Relaxed structures: ScInN2

Biaxial strain was applied to ScInN2 in the (001) plane. Positive strain is tensile. Indices refer to the conventional cell of the ordered crystal (C2/m). On the cubic axes of the simpler crystal in which Sc and In aren't told apart, (001) is of the type {511}. The atoms and the rest of the lattice relaxed, so that the only stress is the imposed one.

ScInN2 (C2/m), relaxed in r2SCAN (VASP):
{"group": "C2/m", "cell": {"a": 16.824, "b": 3.248, "c": 5.619, "beta": 108.88}, "sites": [["In", "2a", 0, 0, 0], ["In", "4i", 0.1673, 0, 0.8294], ["N", "4i", 0.0826, 0, 0.4158], ["N", "4i", 0.0841, 0.5, 0.9155], ["N", "4i", 0.2477, 0, 0.26], ["Sc", "2d", 0, 0.5, 0.5], ["Sc", "4i", 0.1662, 0.5, 0.3307]]}

ScInN2 (C2/m), +1.5% biaxial strain in the (001) plane, relaxed in r2SCAN (VASP):
{"group": "C2/m", "cell": {"a": 16.969, "b": 3.295, "c": 5.578, "beta": 108.64}, "sites": [["In", "2a", 0, 0, 0], ["In", "4i", 0.1671, 0, 0.5032], ["N", "4i", 0.0828, 0, 0.7487], ["N", "4i", 0.0838, 0.5, 0.2518], ["N", "4i", 0.2472, 0, 0.2355], ["Sc", "2d", 0, 0.5, 0.5], ["Sc", "4i", 0.1663, 0.5, 0.0013]]}

ScInN2 (C2/m), +1.5% biaxial strain in the (001) plane, relaxed in PBEsol (VASP):
{"group": "C2/m", "cell": {"a": 16.902, "b": 3.279, "c": 5.547, "beta": 108.75}, "sites": [["In", "2a", 0, 0, 0], ["In", "4i", 0.1672, 0, 0.504], ["N", "4i", 0.0827, 0, 0.7486], ["N", "4i", 0.0839, 0.5, 0.2521], ["N", "4i", 0.2469, 0, 0.2332], ["Sc", "2d", 0, 0.5, 0.5], ["Sc", "4i", 0.1662, 0.5, 0.0011]]}

ScInN2 (C2/m), +3% biaxial strain in the (001) plane, relaxed in r2SCAN (VASP):
{"group": "C2/m", "cell": {"a": 16.994, "b": 3.344, "c": 5.545, "beta": 107.23}, "sites": [["In", "2a", 0, 0, 0], ["In", "4i", 0.1668, 0, 0.501], ["N", "4i", 0.083, 0, 0.7478], ["N", "4i", 0.0834, 0.5, 0.2504], ["N", "4i", 0.2466, 0, 0.2351], ["Sc", "2d", 0, 0.5, 0.5], ["Sc", "4i", 0.1665, 0.5, 0.0007]]}

ScInN2 (C2/m), +4.5% biaxial strain in the (001) plane, relaxed in r2SCAN (VASP):
{"group": "C2/m", "cell": {"a": 17.019, "b": 3.392, "c": 5.518, "beta": 105.83}, "sites": [["In", "2a", 0, 0, 0], ["In", "4i", 0.1663, 0, 0.4983], ["N", "4i", 0.0828, 0.5, 0.2485], ["N", "4i", 0.0832, 0, 0.7465], ["N", "4i", 0.2457, 0, 0.2341], ["Sc", "2d", 0, 0.5, 0.5], ["Sc", "4i", 0.1667, 0.5, 0.0001]]}

ScInN2 (C2/m), +4.5% biaxial strain in the (001) plane, relaxed in PBEsol (VASP):
{"group": "C2/m", "cell": {"a": 16.949, "b": 3.376, "c": 5.485, "beta": 105.93}, "sites": [["In", "2a", 0, 0, 0], ["In", "4i", 0.1663, 0, 0.4983], ["N", "4i", 0.0828, 0.5, 0.2482], ["N", "4i", 0.0832, 0, 0.7459], ["N", "4i", 0.2453, 0, 0.2316], ["Sc", "2d", 0, 0.5, 0.5], ["Sc", "4i", 0.1667, 0.5, 0.9995]]}

ScInN2 (C2/m), +4.5% biaxial strain in the (001) plane, other dimensions held, relaxed in r2SCAN (VASP):
{"group": "C2/m", "cell": {"a": 17.402, "b": 3.392, "c": 5.645, "beta": 107.99}, "sites": [["In", "2a", 0, 0, 0], ["In", "4i", 0.1667, 0, 0.5013], ["N", "4i", 0.0829, 0, 0.7479], ["N", "4i", 0.0835, 0.5, 0.2507], ["N", "4i", 0.2466, 0, 0.2349], ["Sc", "2d", 0, 0.5, 0.5], ["Sc", "4i", 0.1666, 0.5, 0.0014]]}

ScInN2 (C2/m), +4.5% biaxial strain in the (001) plane, other dimensions held, relaxed in PBEsol (VASP):
{"group": "C2/m", "cell": {"a": 17.333, "b": 3.376, "c": 5.617, "beta": 108.13}, "sites": [["In", "2a", 0, 0, 0], ["In", "4i", 0.1668, 0, 0.5018], ["N", "4i", 0.0828, 0, 0.7477], ["N", "4i", 0.0836, 0.5, 0.251], ["N", "4i", 0.2463, 0, 0.2324], ["Sc", "2d", 0, 0.5, 0.5], ["Sc", "4i", 0.1666, 0.5, 0.0012]]}
